Relaxed structures: Nb2Pt

In Nb2Pt, a fraction x of the Pt atoms was replaced by Ni. Every composition used one cell of 12 atoms with 4 of these sites, and the atoms and the lattice relaxed.

Nb2Pt (P4/nmm), relaxed in vdW-DF3-opt2 (Quantum ESPRESSO):
{"group": "P4/nmm", "origin": 2, "cell": {"a": 3.338, "c": 9.182}, "sites": [["Nb", "2c", 0.25, 0.25, 0.0828], ["Nb", "2c", 0.25, 0.25, 0.7309], ["Pt", "2c", 0.25, 0.25, 0.4116]]}

Nb2Pt (P4/nmm), relaxed in HSE06 (our DFT code):
{"group": "P4/nmm", "origin": 2, "cell": {"a": 3.336, "c": 9.181}, "sites": [["Nb", "2c", 0.25, 0.25, 0.2697], ["Nb", "2c", 0.25, 0.25, 0.918], ["Pt", "2c", 0.25, 0.25, 0.5892]]}

Nb2Pt (P4/nmm), relaxed in HISS (our DFT code):
{"group": "P4/nmm", "origin": 2, "cell": {"a": 3.341, "c": 9.132}, "sites": [["Nb", "2c", 0.25, 0.25, 0.0815], ["Nb", "2c", 0.25, 0.25, 0.7299], ["Pt", "2c", 0.25, 0.25, 0.4106]]}

Nb8NiPt3 (I4mm), relaxed in PBEsol (our DFT code):
{"group": "I4mm", "cell": {"a": 4.658, "c": 18.196}, "sites": [["Nb", "2a", 0, 0, 0.1143], ["Nb", "2a", 0, 0, 0.2914], ["Nb", "2a", 0, 0, 0.6147], ["Nb", "2a", 0, 0, 0.7944], ["Nb", "4b", 0, 0.5, 0.2087], ["Nb", "4b", 0, 0.5, 0.3862], ["Ni", "2a", 0, 0, 0.9574], ["Pt", "2a", 0, 0, 0.4563], ["Pt", "4b", 0, 0.5, 0.0408]]}

Nb8NiPt3 (I4mm), relaxed in vdW-DF3-opt2 (Quantum ESPRESSO):
{"group": "I4mm", "cell": {"a": 4.677, "c": 18.281}, "sites": [["Nb", "2a", 0, 0, 0.1146], ["Nb", "2a", 0, 0, 0.2914], ["Nb", "2a", 0, 0, 0.615], ["Nb", "2a", 0, 0, 0.7945], ["Nb", "4b", 0, 0.5, 0.2087], ["Nb", "4b", 0, 0.5, 0.3861], ["Ni", "2a", 0, 0, 0.9567], ["Pt", "2a", 0, 0, 0.4559], ["Pt", "4b", 0, 0.5, 0.0412]]}

Nb8NiPt3 (I4mm), relaxed in HISS (our DFT code):
{"group": "I4mm", "cell": {"a": 4.678, "c": 18.209}, "sites": [["Nb", "2a", 0, 0, 0.1141], ["Nb", "2a", 0, 0, 0.291], ["Nb", "2a", 0, 0, 0.6143], ["Nb", "2a", 0, 0, 0.7935], ["Nb", "4b", 0, 0.5, 0.2093], ["Nb", "4b", 0, 0.5, 0.3864], ["Ni", "2a", 0, 0, 0.9562], ["Pt", "2a", 0, 0, 0.4556], ["Pt", "4b", 0, 0.5, 0.042]]}

Nb4NiPt (P4mm), relaxed in r2SCAN (our DFT code):
{"group": "P4mm", "cell": {"a": 3.28, "c": 9.134}, "sites": [["Nb", "1a", 0, 0, 0.2768], ["Nb", "1a", 0, 0, 0.9177], ["Nb", "1b", 0.5, 0.5, 0.0891], ["Nb", "1b", 0.5, 0.5, 0.7267], ["Ni", "1b", 0.5, 0.5, 0.4145], ["Pt", "1a", 0, 0, 0.5752]]}

Nb4NiPt (P4mm), relaxed in PBEsol (our DFT code):
{"group": "P4mm", "cell": {"a": 3.254, "c": 9.072}, "sites": [["Nb", "1a", 0, 0, 0.2762], ["Nb", "1a", 0, 0, 0.9176], ["Nb", "1b", 0.5, 0.5, 0.0891], ["Nb", "1b", 0.5, 0.5, 0.7275], ["Ni", "1b", 0.5, 0.5, 0.4151], ["Pt", "1a", 0, 0, 0.5744]]}

Nb4NiPt (P4mm), relaxed in vdW-DF3-opt2 (Quantum ESPRESSO):
{"group": "P4mm", "cell": {"a": 3.267, "c": 9.111}, "sites": [["Nb", "1a", 0, 0, 0.2761], ["Nb", "1a", 0, 0, 0.9175], ["Nb", "1b", 0.5, 0.5, 0.0892], ["Nb", "1b", 0.5, 0.5, 0.7282], ["Ni", "1b", 0.5, 0.5, 0.4141], ["Pt", "1a", 0, 0, 0.5748]]}

Nb4NiPt (P4mm), relaxed in r2SCAN+rVV10 (our DFT code):
{"group": "P4mm", "cell": {"a": 3.27, "c": 9.111}, "sites": [["Nb", "1a", 0, 0, 0.2769], ["Nb", "1a", 0, 0, 0.9175], ["Nb", "1b", 0.5, 0.5, 0.0891], ["Nb", "1b", 0.5, 0.5, 0.7267], ["Ni", "1b", 0.5, 0.5, 0.415], ["Pt", "1a", 0, 0, 0.5748]]}

Nb4NiPt (P4mm), relaxed in HSE06 (our DFT code):
{"group": "P4mm", "cell": {"a": 3.266, "c": 9.115}, "sites": [["Nb", "1a", 0, 0, 0.2765], ["Nb", "1a", 0, 0, 0.9182], ["Nb", "1b", 0.5, 0.5, 0.0884], ["Nb", "1b", 0.5, 0.5, 0.7269], ["Ni", "1b", 0.5, 0.5, 0.4138], ["Pt", "1a", 0, 0, 0.5762]]}

Nb4NiPt (P4mm), relaxed in HISS (our DFT code):
{"group": "P4mm", "cell": {"a": 3.258, "c": 9.128}, "sites": [["Nb", "1a", 0, 0, 0.2772], ["Nb", "1a", 0, 0, 0.9178], ["Nb", "1b", 0.5, 0.5, 0.0887], ["Nb", "1b", 0.5, 0.5, 0.7262], ["Ni", "1b", 0.5, 0.5, 0.4139], ["Pt", "1a", 0, 0, 0.5762]]}

Nb8Ni3Pt (I4mm), relaxed in PBEsol (our DFT code):
{"group": "I4mm", "cell": {"a": 4.564, "c": 18.012}, "sites": [["Nb", "2a", 0, 0, 0.2085], ["Nb", "2a", 0, 0, 0.3911], ["Nb", "2a", 0, 0, 0.7058], ["Nb", "2a", 0, 0, 0.8881], ["Nb", "4b", 0, 0.5, 0.1115], ["Nb", "4b", 0, 0.5, 0.2946], ["Ni", "2a", 0, 0, 0.5377], ["Ni", "4b", 0, 0.5, 0.4601], ["Pt", "2a", 0, 0, 0.0365]]}

Nb8Ni3Pt (I4mm), relaxed in vdW-DF3-opt2 (Quantum ESPRESSO):
{"group": "I4mm", "cell": {"a": 4.585, "c": 18.077}, "sites": [["Nb", "2a", 0, 0, 0.2085], ["Nb", "2a", 0, 0, 0.3911], ["Nb", "2a", 0, 0, 0.7058], ["Nb", "2a", 0, 0, 0.888], ["Nb", "4b", 0, 0.5, 0.1116], ["Nb", "4b", 0, 0.5, 0.2946], ["Ni", "2a", 0, 0, 0.538], ["Ni", "4b", 0, 0.5, 0.4597], ["Pt", "2a", 0, 0, 0.0367]]}

Nb8Ni3Pt (I4mm), relaxed in HISS (our DFT code):
{"group": "I4mm", "cell": {"a": 4.569, "c": 18.129}, "sites": [["Nb", "2a", 0, 0, 0.2085], ["Nb", "2a", 0, 0, 0.3915], ["Nb", "2a", 0, 0, 0.7063], ["Nb", "2a", 0, 0, 0.889], ["Nb", "4b", 0, 0.5, 0.1107], ["Nb", "4b", 0, 0.5, 0.2944], ["Ni", "2a", 0, 0, 0.5385], ["Ni", "4b", 0, 0.5, 0.4594], ["Pt", "2a", 0, 0, 0.0372]]}

Nb2Ni (P4/nmm), relaxed in vdW-DF3-opt2 (Quantum ESPRESSO):
{"group": "P4/nmm", "origin": 2, "cell": {"a": 3.212, "c": 8.957}, "sites": [["Nb", "2c", 0.25, 0.25, 0.0894], ["Nb", "2c", 0.25, 0.25, 0.7169], ["Ni", "2c", 0.25, 0.25, 0.426]]}

Nb2Ni (P4/nmm), relaxed in HSE06 (our DFT code):
{"group": "P4/nmm", "origin": 2, "cell": {"a": 3.206, "c": 8.98}, "sites": [["Nb", "2c", 0.25, 0.25, 0.2837], ["Nb", "2c", 0.25, 0.25, 0.911], ["Ni", "2c", 0.25, 0.25, 0.5745]]}

Nb2Ni (P4/nmm), relaxed in HISS (our DFT code):
{"group": "P4/nmm", "origin": 2, "cell": {"a": 3.197, "c": 9.001}, "sites": [["Nb", "2c", 0.25, 0.25, 0.2849], ["Nb", "2c", 0.25, 0.25, 0.9103], ["Ni", "2c", 0.25, 0.25, 0.5743]]}
